Relaxed structures: Ti4AuGa3

In Ti4AuGa3, a fraction x of the Au atoms was replaced by Ag. Every composition used one cell of 16 atoms with 2 of these sites, and the atoms and the lattice relaxed.

Ti4AuGa3 (P4/mmm), relaxed in r2SCAN (VASP):
{"group": "P4/mmm", "cell": {"a": 2.822, "c": 15.818}, "sites": [["Au", "1c", 0.5, 0.5, 0], ["Ga", "1d", 0.5, 0.5, 0.5], ["Ga", "2h", 0.5, 0.5, 0.2517], ["Ti", "2g", 0, 0, 0.1305], ["Ti", "2g", 0, 0, 0.3757]]}

Ti4AuGa3 (P4/mmm), relaxed in PBEsol (Quantum ESPRESSO):
{"group": "P4/mmm", "cell": {"a": 2.803, "c": 15.639}, "sites": [["Au", "1c", 0.5, 0.5, 0], ["Ga", "1d", 0.5, 0.5, 0.5], ["Ga", "2h", 0.5, 0.5, 0.252], ["Ti", "2g", 0, 0, 0.1306], ["Ti", "2g", 0, 0, 0.3758]]}

Ti8AgAuGa6 (I4/mmm), relaxed in PBEsol (Quantum ESPRESSO):
{"group": "I4/mmm", "cell": {"a": 3.956, "c": 31.403}, "sites": [["Ag", "2a", 0, 0, 0], ["Au", "2b", 0, 0, 0.5], ["Ga", "4e", 0, 0, 0.1262], ["Ga", "4e", 0, 0, 0.25], ["Ga", "4e", 0, 0, 0.3739], ["Ti", "8g", 0, 0.5, 0.0657], ["Ti", "8g", 0, 0.5, 0.1878]]}

Ti4AgGa3 (P4/mmm), relaxed in r2SCAN (VASP):
{"group": "P4/mmm", "cell": {"a": 2.811, "c": 15.986}, "sites": [["Ag", "1c", 0.5, 0.5, 0], ["Ga", "1d", 0.5, 0.5, 0.5], ["Ga", "2h", 0.5, 0.5, 0.2532], ["Ti", "2g", 0, 0, 0.1334], ["Ti", "2g", 0, 0, 0.3758]]}

Ti4AgGa3 (P4/mmm), relaxed in PBEsol (Quantum ESPRESSO):
{"group": "P4/mmm", "cell": {"a": 2.794, "c": 15.765}, "sites": [["Ag", "1c", 0.5, 0.5, 0], ["Ga", "1d", 0.5, 0.5, 0.5], ["Ga", "2h", 0.5, 0.5, 0.2531], ["Ti", "2g", 0, 0, 0.1329], ["Ti", "2g", 0, 0, 0.3758]]}
